Relaxed structures: K2MoO3S

One point defect at a time was put into K2MoO3S: O vacancy (2-fold site); S vacancy; Mo interstitial. The perfect cell has 28 atoms. Its lattice was held, and the atoms relaxed.

K2MoO3S (C2/m), relaxed in HSE06:
{"group": "C2/m", "cell": {"a": 13.035, "b": 6.209, "c": 7.757, "beta": 109.75}, "sites": [["K", "4i", 0.0083, 0, 0.2962], ["K", "4i", 0.1726, 0.5, 0.2288], ["Mo", "4i", 0.1503, 0.5, 0.7093], ["O", "4i", 0.0539, 0.5, 0.8184], ["O", "8j", 0.1341, 0.2697, 0.574], ["S", "4i", 0.1804, 0, 0.0865]]}

K2MoO3S (C2/m), relaxed in PBEsol:
{"group": "C2/m", "cell": {"a": 12.867, "b": 6.107, "c": 7.6, "beta": 109.34}, "sites": [["K", "4i", 0.0091, 0, 0.2949], ["K", "4i", 0.1749, 0.5, 0.2324], ["Mo", "4i", 0.1494, 0.5, 0.7107], ["O", "4i", 0.0495, 0.5, 0.821], ["O", "8j", 0.1343, 0.2641, 0.5713], ["S", "4i", 0.1809, 0, 0.0795]]}

K2MoO3S (C2/m), relaxed in r2SCAN:
{"group": "C2/m", "cell": {"a": 12.939, "b": 6.146, "c": 7.618, "beta": 109.25}, "sites": [["K", "4i", 0.0081, 0, 0.2955], ["K", "4i", 0.1738, 0.5, 0.2353], ["Mo", "4i", 0.1496, 0.5, 0.7096], ["O", "4i", 0.0504, 0.5, 0.8197], ["O", "8j", 0.1344, 0.2659, 0.5705], ["S", "4i", 0.1812, 0, 0.0813]]}

K2MoO3S (C2/m), relaxed in r2SCAN+D3(BJ)-ATM:
{"group": "C2/m", "cell": {"a": 12.873, "b": 6.1, "c": 7.534, "beta": 108.96}, "sites": [["K", "4i", 0.0081, 0, 0.2947], ["K", "4i", 0.1737, 0.5, 0.2364], ["Mo", "4i", 0.1498, 0.5, 0.7098], ["O", "4i", 0.0498, 0.5, 0.8209], ["O", "8j", 0.1349, 0.2647, 0.569], ["S", "4i", 0.1809, 0, 0.0797]]}

A neutral O vacancy (2-fold site) in K2MoO3S (C2/m), 28-atom cell, relaxed in HSE06:
27
Lattice="-6.5174 -3.1047 -0.015 -3.8793 3.1047 -7.3096 2.6381 -6.2095 -7.2946" pbc="T T T"
K -1.876 -3.022 -12.431
O -3.963 -4.67 -11.596
O -4.154 -1.414 -11.471
O -0.942 -4.794 -10.457
O -7.592 -4.536 -10.349
Mo -1.132 -6.214 -9.467
K -3.216 -3.154 -9.476
Mo -7.722 -3.11 -9.358
K -5.571 -0.016 -9.099
K -5.575 -6.209 -8.948
O -2.691 -6.188 -8.699
O -2.73 -0.027 -8.511
S 0.501 -6.22 -7.934
S -6.002 -3.103 -7.919
S -8.315 -0.003 -6.777
S -1.75 -3.097 -6.674
O -5.055 -6.242 -5.959
K -2.192 -6.197 -5.706
K -2.093 -0.006 -5.572
Mo -0.092 -3.111 -5.168
K -4.546 -3.173 -5.125
Mo -6.877 0.02 -5.105
O -6.595 -1.494 -4.287
O -0.239 -1.674 -4.191
O -3.596 -1.44 -3.151
O -3.726 -4.782 -3.036
K -5.883 -3.056 -2.195

A neutral O vacancy (2-fold site) in K2MoO3S (C2/m), 28-atom cell, relaxed in PBEsol:
27
Lattice="-6.4334 -3.0535 -0.0462 -3.8646 3.0535 -7.1993 2.5688 -6.107 -7.1531" pbc="T T T"
K -1.886 -2.969 -12.237
O -3.98 -4.579 -11.391
O -4.155 -1.432 -11.276
O -0.965 -4.682 -10.303
O -7.515 -4.493 -10.234
Mo -1.18 -6.106 -9.291
K -3.222 -3.09 -9.31
Mo -7.674 -3.062 -9.223
K -5.542 -0.013 -8.98
K -5.548 -6.101 -8.865
O -2.762 -6.064 -8.535
O -2.793 -0.043 -8.361
S -5.981 -3.05 -7.76
S 0.433 -6.114 -7.739
S -8.199 -0.003 -6.751
S -1.737 -3.045 -6.609
O -4.954 -6.123 -5.892
K -2.184 -6.089 -5.56
K -2.145 -0.011 -5.463
K -4.496 -3.134 -5.07
Mo -0.101 -3.058 -5.085
Mo -6.762 0.014 -5.089
O -6.548 -1.495 -4.229
O -0.273 -1.619 -4.087
O -3.569 -1.45 -3.121
O -3.679 -4.668 -3.02
K -5.83 -3.018 -2.178

A neutral O vacancy (2-fold site) in K2MoO3S (C2/m), 28-atom cell, relaxed in r2SCAN:
27
Lattice="-6.4692 -3.073 -0.0554 -3.8961 3.073 -7.2254 2.5731 -6.146 -7.1701" pbc="T T T"
K -1.936 -2.99 -12.272
O -4.036 -4.617 -11.406
O -4.191 -1.432 -11.311
O -0.993 -4.717 -10.33
O -7.554 -4.508 -10.293
Mo -1.197 -6.144 -9.323
Mo -7.715 -3.08 -9.283
K -3.234 -3.104 -9.345
K -5.573 -0.009 -9.038
K -5.562 -6.143 -8.911
O -2.775 -6.111 -8.565
O -2.803 -0.039 -8.422
S 0.429 -6.151 -7.778
S -6.023 -3.071 -7.811
S -8.257 -0.004 -6.763
S -1.763 -3.068 -6.612
O -5.008 -6.16 -5.915
K -2.231 -6.135 -5.537
K -2.175 -0.008 -5.466
K -4.551 -3.151 -5.086
Mo -0.115 -3.079 -5.095
Mo -6.816 0.013 -5.089
O -6.614 -1.5 -4.225
O -0.282 -1.642 -4.095
O -3.684 -4.71 -3.056
O -3.591 -1.443 -3.145
K -5.845 -3.042 -2.192

A neutral O vacancy (2-fold site) in K2MoO3S (C2/m), 28-atom cell, relaxed in r2SCAN+D3(BJ)-ATM:
27
Lattice="-6.4359 -3.05 -0.0778 -3.9016 3.05 -7.1724 2.5343 -6.1 -7.0946" pbc="T T T"
K -1.961 -2.967 -12.173
O -4.061 -4.58 -11.308
O -4.216 -1.43 -11.216
O -1.017 -4.673 -10.242
O -7.537 -4.481 -10.234
K -3.255 -3.077 -9.265
Mo -1.225 -6.096 -9.233
Mo -7.707 -3.058 -9.22
K -5.57 -0.008 -8.971
K -5.555 -6.097 -8.863
O -2.805 -6.062 -8.48
O -2.831 -0.043 -8.344
S 0.396 -6.105 -7.687
S -6.023 -3.047 -7.745
S -8.23 -0.003 -6.749
S -1.773 -3.046 -6.575
O -4.989 -6.111 -5.889
K -2.245 -6.09 -5.476
K -2.209 -0.008 -5.422
K -4.537 -3.13 -5.061
Mo -0.132 -3.056 -5.054
Mo -6.785 0.011 -5.08
O -6.603 -1.496 -4.206
O -0.305 -1.623 -4.052
O -3.581 -1.438 -3.133
O -3.666 -4.668 -3.048
K -5.829 -3.021 -2.19

A neutral S vacancy in K2MoO3S (C2/m), 28-atom cell, relaxed in HSE06:
27
Lattice="-6.5174 -3.1047 -0.015 -3.8793 3.1047 -7.3096 2.6381 -6.2095 -7.2946" pbc="T T T"
K -1.899 -3.142 -12.446
O -4.323 -4.727 -11.515
O -4.104 -1.444 -11.534
O -1.097 -4.785 -10.337
O -7.697 -4.519 -10.329
K -3.268 -3.183 -9.518
Mo -1.163 -6.269 -9.417
Mo -7.686 -3.026 -9.426
K -5.609 -6.219 -9.034
K -5.409 0.018 -8.913
O -2.681 -6.431 -8.583
O -2.673 0.315 -8.569
S -6.005 -3.071 -7.951
S 0.506 -6.234 -7.923
S -1.732 -3.093 -6.709
O -5.027 -6.287 -6.034
O -5.026 0.071 -6.015
K -2.197 -6.172 -5.601
K -2.198 -0.023 -5.61
K -4.541 -3.063 -5.176
Mo -0.05 -3.129 -5.218
Mo -6.489 0.003 -5.05
O -6.866 -1.525 -4.26
O -0.148 -1.696 -4.232
O -3.562 -4.777 -3.183
O -3.562 -1.457 -3.135
K -5.866 -3.064 -2.211

A neutral S vacancy in K2MoO3S (C2/m), 28-atom cell, relaxed in PBEsol:
27
Lattice="-6.4334 -3.0535 -0.0462 -3.8646 3.0535 -7.1993 2.5688 -6.107 -7.1531" pbc="T T T"
K -1.919 -3.069 -12.237
O -4.29 -4.625 -11.299
O -4.117 -1.448 -11.318
O -1.103 -4.663 -10.206
O -7.615 -4.488 -10.219
Mo -1.215 -6.155 -9.275
K -3.269 -3.118 -9.335
Mo -7.64 -2.989 -9.297
K -5.582 -6.12 -8.924
K -5.426 0.018 -8.859
O -2.76 -6.296 -8.452
O -2.743 0.283 -8.429
S -5.997 -3.014 -7.785
S 0.417 -6.141 -7.741
S -1.726 -3.037 -6.632
O -4.935 -6.169 -5.956
O -4.952 0.052 -5.969
K -2.183 -6.075 -5.517
K -2.201 -0.018 -5.513
Mo -0.067 -3.07 -5.122
K -4.5 -3.036 -5.106
Mo -6.416 -0.002 -4.996
O -6.779 -1.522 -4.175
O -0.187 -1.63 -4.12
O -3.519 -4.666 -3.161
O -3.525 -1.47 -3.126
K -5.783 -3.027 -2.152

A neutral S vacancy in K2MoO3S (C2/m), 28-atom cell, relaxed in r2SCAN:
27
Lattice="-6.4692 -3.073 -0.0554 -3.8961 3.073 -7.2254 2.5731 -6.146 -7.1701" pbc="T T T"
K -1.947 -3.096 -12.279
O -4.332 -4.659 -11.346
O -4.159 -1.446 -11.346
O -7.656 -4.497 -10.282
O -1.12 -4.711 -10.24
K -3.283 -3.134 -9.377
Mo -1.223 -6.194 -9.297
Mo -7.688 -3.008 -9.344
K -5.595 -6.157 -8.974
K -5.444 0.014 -8.91
O -2.768 -6.332 -8.479
O -2.754 0.264 -8.465
S 0.421 -6.177 -7.771
S -6.035 -3.038 -7.837
S -1.75 -3.06 -6.636
O -4.991 -6.2 -5.968
O -5.008 0.042 -6.002
K -2.227 -6.118 -5.504
K -2.245 -0.018 -5.508
Mo -0.085 -3.089 -5.125
K -4.555 -3.048 -5.122
Mo -6.475 -0.003 -5.028
O -6.835 -1.519 -4.189
O -0.206 -1.653 -4.12
O -3.549 -4.695 -3.171
O -3.551 -1.466 -3.136
K -5.799 -3.045 -2.164

A neutral S vacancy in K2MoO3S (C2/m), 28-atom cell, relaxed in r2SCAN+D3(BJ)-ATM:
27
Lattice="-6.4359 -3.05 -0.0778 -3.9016 3.05 -7.1724 2.5343 -6.1 -7.0946" pbc="T T T"
K -1.956 -3.069 -12.185
O -4.353 -4.615 -11.253
O -4.182 -1.44 -11.248
O -1.141 -4.67 -10.161
O -7.639 -4.472 -10.228
K -3.301 -3.108 -9.297
Mo -7.68 -2.989 -9.283
Mo -1.249 -6.147 -9.211
K -5.59 -6.11 -8.916
K -5.452 0.01 -8.858
O -2.797 -6.281 -8.4
O -2.783 0.255 -8.388
S -6.039 -3.017 -7.769
S 0.385 -6.133 -7.68
S -1.764 -3.037 -6.594
O -4.999 0.032 -5.986
O -4.974 -6.145 -5.942
K -2.239 -6.074 -5.459
K -2.263 -0.015 -5.464
Mo -0.103 -3.062 -5.081
K -4.548 -3.025 -5.093
Mo -6.467 -0.004 -5.014
O -6.824 -1.511 -4.161
O -0.231 -1.63 -4.072
O -3.534 -4.65 -3.157
O -3.538 -1.466 -3.124
K -5.772 -3.025 -2.144

A neutral Mo interstitial in K2MoO3S (C2/m), 28-atom cell, spin-polarized, relaxed in HSE06:
{"group": "P-1", "cell": {"a": 7.219, "b": 8.838, "c": 9.936, "alpha": 74.27, "beta": 88.25, "gamma": 75.71}, "sites": [["K", "2i", 0.0948, 0.4053, 0.377], ["K", "2i", 0.1823, 0.6879, 0.0165], ["K", "2i", 0.3675, 0.1471, 0.0438], ["K", "2i", 0.4382, 0.8008, 0.4436], ["Mo", "1b", 0, 0, 0.5], ["Mo", "2i", 0.0994, 0.0824, 0.728], ["Mo", "2i", 0.371, 0.4614, 0.7575], ["O", "2i", 0.0254, 0.7293, 0.2576], ["O", "2i", 0.1806, 0.4657, 0.8689], ["O", "2i", 0.2118, 0.1049, 0.5586], ["O", "2i", 0.2659, 0.9867, 0.8697], ["O", "2i", 0.2922, 0.4922, 0.5857], ["O", "2i", 0.4726, 0.7298, 0.1878], ["S", "2i", 0.0927, 0.0892, 0.2623], ["S", "2i", 0.4776, 0.3536, 0.2238]]}

A neutral Mo interstitial in K2MoO3S (C2/m), 28-atom cell, spin-polarized, relaxed in PBEsol:
{"group": "P-1", "cell": {"a": 7.121, "b": 8.723, "c": 9.75, "alpha": 74.36, "beta": 87.98, "gamma": 75.2}, "sites": [["K", "2i", 0.0938, 0.4064, 0.3763], ["K", "2i", 0.1897, 0.6881, 0.0178], ["K", "2i", 0.355, 0.1574, 0.0321], ["K", "2i", 0.44, 0.8039, 0.4411], ["Mo", "1b", 0, 0, 0.5], ["Mo", "2i", 0.1102, 0.0785, 0.7303], ["Mo", "2i", 0.3718, 0.4714, 0.7508], ["O", "2i", 0.0078, 0.7272, 0.2506], ["O", "2i", 0.1769, 0.4758, 0.8661], ["O", "2i", 0.215, 0.102, 0.5516], ["O", "2i", 0.2798, 0.9753, 0.8758], ["O", "2i", 0.2917, 0.5028, 0.5742], ["O", "2i", 0.4676, 0.7251, 0.1928], ["S", "2i", 0.0925, 0.0879, 0.2606], ["S", "2i", 0.4765, 0.3427, 0.2267]]}

A neutral Mo interstitial in K2MoO3S (C2/m), 28-atom cell, spin-polarized, relaxed in r2SCAN:
{"group": "P-1", "cell": {"a": 7.162, "b": 8.765, "c": 9.788, "alpha": 74.52, "beta": 87.84, "gamma": 75.08}, "sites": [["K", "2i", 0.0952, 0.4016, 0.3811], ["K", "2i", 0.1811, 0.6873, 0.0202], ["K", "2i", 0.3653, 0.1523, 0.0377], ["K", "2i", 0.4386, 0.8055, 0.4435], ["Mo", "1b", 0, 0, 0.5], ["Mo", "2i", 0.1073, 0.0807, 0.7294], ["Mo", "2i", 0.3709, 0.4659, 0.7531], ["O", "2i", 0.0132, 0.7231, 0.2605], ["O", "2i", 0.1767, 0.4694, 0.8676], ["O", "2i", 0.2227, 0.0963, 0.556], ["O", "2i", 0.2692, 0.9814, 0.8781], ["O", "2i", 0.2924, 0.498, 0.5772], ["O", "2i", 0.4681, 0.7289, 0.1924], ["S", "2i", 0.0919, 0.0882, 0.2585], ["S", "2i", 0.4793, 0.3479, 0.2242]]}

A neutral Mo interstitial in K2MoO3S (C2/m), 28-atom cell, spin-polarized, relaxed in r2SCAN+D3(BJ)-ATM:
{"group": "P-1", "cell": {"a": 7.122, "b": 8.716, "c": 9.694, "alpha": 74.63, "beta": 87.64, "gamma": 74.71}, "sites": [["K", "2i", 0.0961, 0.3989, 0.3832], ["K", "2i", 0.1798, 0.6867, 0.022], ["K", "2i", 0.3652, 0.1549, 0.0356], ["K", "2i", 0.4386, 0.8075, 0.444], ["Mo", "1b", 0, 0, 0.5], ["Mo", "2i", 0.1096, 0.08, 0.7299], ["Mo", "2i", 0.3708, 0.4682, 0.7511], ["O", "2i", 0.0088, 0.7203, 0.263], ["O", "2i", 0.175, 0.4713, 0.8668], ["O", "2i", 0.2283, 0.0916, 0.5559], ["O", "2i", 0.2687, 0.9798, 0.8818], ["O", "2i", 0.2924, 0.5016, 0.5735], ["O", "2i", 0.4663, 0.7279, 0.1948], ["S", "2i", 0.0929, 0.0871, 0.2567], ["S", "2i", 0.48, 0.3455, 0.2242]]}
